Relaxed structures: ZrNbN2

In ZrNbN2, a fraction x of the Nb atoms was replaced by Ti. Every composition used one cell of 12 atoms with 3 of these sites, and the atoms and the lattice relaxed.

ZrNbN2 (C2/m), relaxed in r2SCAN (our DFT code):
{"group": "C2/m", "cell": {"a": 4.498, "b": 4.496, "c": 4.501, "beta": 90.02}, "sites": [["N", "2b", 0, 0.5, 0], ["N", "2c", 0, 0, 0.5], ["Nb", "2a", 0, 0, 0], ["Zr", "2d", 0, 0.5, 0.5]]}

ZrNbN2 (C2/m), relaxed in PBEsol (our DFT code):
{"group": "C2/m", "cell": {"a": 4.466, "b": 4.464, "c": 4.465, "beta": 90.03}, "sites": [["N", "2b", 0, 0.5, 0], ["N", "2c", 0, 0, 0.5], ["Nb", "2a", 0, 0, 0], ["Zr", "2d", 0, 0.5, 0.5]]}

ZrNbN2 (C2/m), relaxed in optB86b-vdW (VASP):
{"group": "C2/m", "cell": {"a": 4.505, "b": 4.505, "c": 4.506, "beta": 90.03}, "sites": [["N", "2b", 0, 0.5, 0], ["N", "2c", 0, 0, 0.5], ["Nb", "2a", 0, 0, 0], ["Zr", "2d", 0, 0.5, 0.5]]}

ZrNbN2 (C2/m), relaxed in r2SCAN+D3(BJ) (our DFT code):
{"group": "C2/m", "cell": {"a": 4.482, "b": 4.48, "c": 4.484, "beta": 90.02}, "sites": [["N", "2b", 0, 0.5, 0], ["N", "2c", 0, 0, 0.5], ["Nb", "2a", 0, 0, 0], ["Zr", "2d", 0, 0.5, 0.5]]}

ZrNbN2 (C2/m), relaxed in r2SCAN-L (VASP):
{"group": "C2/m", "cell": {"a": 4.506, "b": 4.504, "c": 4.509, "beta": 90.03}, "sites": [["N", "2b", 0, 0.5, 0], ["N", "2c", 0, 0, 0.5], ["Nb", "2a", 0, 0, 0], ["Zr", "2d", 0, 0.5, 0.5]]}

ZrNbN2 (C2/m), relaxed in HSE06 (our DFT code):
{"group": "C2/m", "cell": {"a": 4.469, "b": 4.467, "c": 4.474, "beta": 90.03}, "sites": [["N", "2b", 0, 0.5, 0], ["N", "2c", 0, 0, 0.5], ["Nb", "2a", 0, 0, 0], ["Zr", "2d", 0, 0.5, 0.5]]}

Zr3TiNb2N6 (C2/m), relaxed in PBEsol (our DFT code):
{"group": "C2/m", "cell": {"a": 9.94, "b": 4.448, "c": 6.279, "beta": 108.39}, "sites": [["N", "2b", 0, 0.5, 0], ["N", "2d", 0, 0.5, 0.5], ["N", "4i", 0.1605, 0, 0.3212], ["N", "4i", 0.1624, 0, 0.8378], ["Nb", "4i", 0.1716, 0.5, 0.3394], ["Ti", "2a", 0, 0, 0], ["Zr", "2c", 0, 0, 0.5], ["Zr", "4i", 0.1664, 0.5, 0.8337]]}

Zr3TiNb2N6 (C2/m), relaxed in optB86b-vdW (VASP):
{"group": "C2/m", "cell": {"a": 10.021, "b": 4.479, "c": 6.33, "beta": 108.31}, "sites": [["N", "2b", 0, 0.5, 0], ["N", "2d", 0, 0.5, 0.5], ["N", "4i", 0.1578, 0, 0.3157], ["N", "4i", 0.1618, 0, 0.8388], ["Nb", "4i", 0.1743, 0.5, 0.3441], ["Ti", "2a", 0, 0, 0], ["Zr", "2c", 0, 0, 0.5], ["Zr", "4i", 0.1662, 0.5, 0.8334]]}

Zr3TiNb2N6 (C2/m), relaxed in r2SCAN+D3(BJ) (our DFT code):
{"group": "C2/m", "cell": {"a": 9.984, "b": 4.454, "c": 6.308, "beta": 108.24}, "sites": [["N", "2b", 0, 0.5, 0], ["N", "2d", 0, 0.5, 0.5], ["N", "4i", 0.1566, 0, 0.3133], ["N", "4i", 0.163, 0, 0.8389], ["Nb", "4i", 0.1756, 0.5, 0.3481], ["Ti", "2a", 0, 0, 0], ["Zr", "2c", 0, 0, 0.5], ["Zr", "4i", 0.1662, 0.5, 0.8322]]}

Zr3TiNb2N6 (C2/m), relaxed in r2SCAN-L (VASP):
{"group": "C2/m", "cell": {"a": 10.039, "b": 4.476, "c": 6.343, "beta": 108.23}, "sites": [["N", "2b", 0, 0.5, 0], ["N", "2d", 0, 0.5, 0.5], ["N", "4i", 0.1562, 0, 0.3126], ["N", "4i", 0.1629, 0, 0.8393], ["Nb", "4i", 0.1758, 0.5, 0.3484], ["Ti", "2a", 0, 0, 0], ["Zr", "2c", 0, 0, 0.5], ["Zr", "4i", 0.1662, 0.5, 0.8319]]}

Zr3TiNb2N6 (C2/m), relaxed in HSE06 (our DFT code):
{"group": "C2/m", "cell": {"a": 9.973, "b": 4.439, "c": 6.294, "beta": 108.21}, "sites": [["N", "2b", 0, 0.5, 0], ["N", "2d", 0, 0.5, 0.5], ["N", "4i", 0.1551, 0, 0.3105], ["N", "4i", 0.1627, 0, 0.84], ["Nb", "4i", 0.1773, 0.5, 0.3506], ["Ti", "2a", 0, 0, 0], ["Zr", "2c", 0, 0, 0.5], ["Zr", "4i", 0.1662, 0.5, 0.8311]]}

Zr3Ti2NbN6 (C2/m), relaxed in PBEsol (our DFT code):
{"group": "C2/m", "cell": {"a": 9.882, "b": 4.433, "c": 6.253, "beta": 108.4}, "sites": [["N", "2b", 0, 0.5, 0], ["N", "2d", 0, 0.5, 0.5], ["N", "4i", 0.1704, 0, 0.8408], ["N", "4i", 0.1711, 0, 0.3288], ["Nb", "2c", 0, 0, 0.5], ["Ti", "4i", 0.1663, 0.5, 0.8348], ["Zr", "2a", 0, 0, 0], ["Zr", "4i", 0.1677, 0.5, 0.3333]]}

ZrTiN2 (C2/m), relaxed in r2SCAN (our DFT code):
{"group": "C2/m", "cell": {"a": 4.443, "b": 4.441, "c": 4.429, "beta": 90.03}, "sites": [["N", "2b", 0, 0.5, 0], ["N", "2c", 0, 0, 0.5], ["Ti", "2a", 0, 0, 0], ["Zr", "2d", 0, 0.5, 0.5]]}

ZrTiN2 (C2/m), relaxed in PBEsol (our DFT code):
{"group": "C2/m", "cell": {"a": 4.412, "b": 4.408, "c": 4.398, "beta": 90.02}, "sites": [["N", "2b", 0, 0.5, 0], ["N", "2c", 0, 0, 0.5], ["Ti", "2a", 0, 0, 0], ["Zr", "2d", 0, 0.5, 0.5]]}

ZrTiN2 (C2/m), relaxed in r2SCAN+D3(BJ) (our DFT code):
{"group": "C2/m", "cell": {"a": 4.426, "b": 4.424, "c": 4.412, "beta": 90.03}, "sites": [["N", "2b", 0, 0.5, 0], ["N", "2c", 0, 0, 0.5], ["Ti", "2a", 0, 0, 0], ["Zr", "2d", 0, 0.5, 0.5]]}

ZrTiN2 (C2/m), relaxed in r2SCAN-L (VASP):
{"group": "C2/m", "cell": {"a": 4.45, "b": 4.446, "c": 4.435, "beta": 90.03}, "sites": [["N", "2b", 0, 0.5, 0], ["N", "2c", 0, 0, 0.5], ["Ti", "2a", 0, 0, 0], ["Zr", "2d", 0, 0.5, 0.5]]}

ZrTiN2 (C2/m), relaxed in HSE06 (our DFT code):
{"group": "C2/m", "cell": {"a": 4.418, "b": 4.416, "c": 4.402, "beta": 90.02}, "sites": [["N", "2b", 0, 0.5, 0], ["N", "2c", 0, 0, 0.5], ["Ti", "2a", 0, 0, 0], ["Zr", "2d", 0, 0.5, 0.5]]}
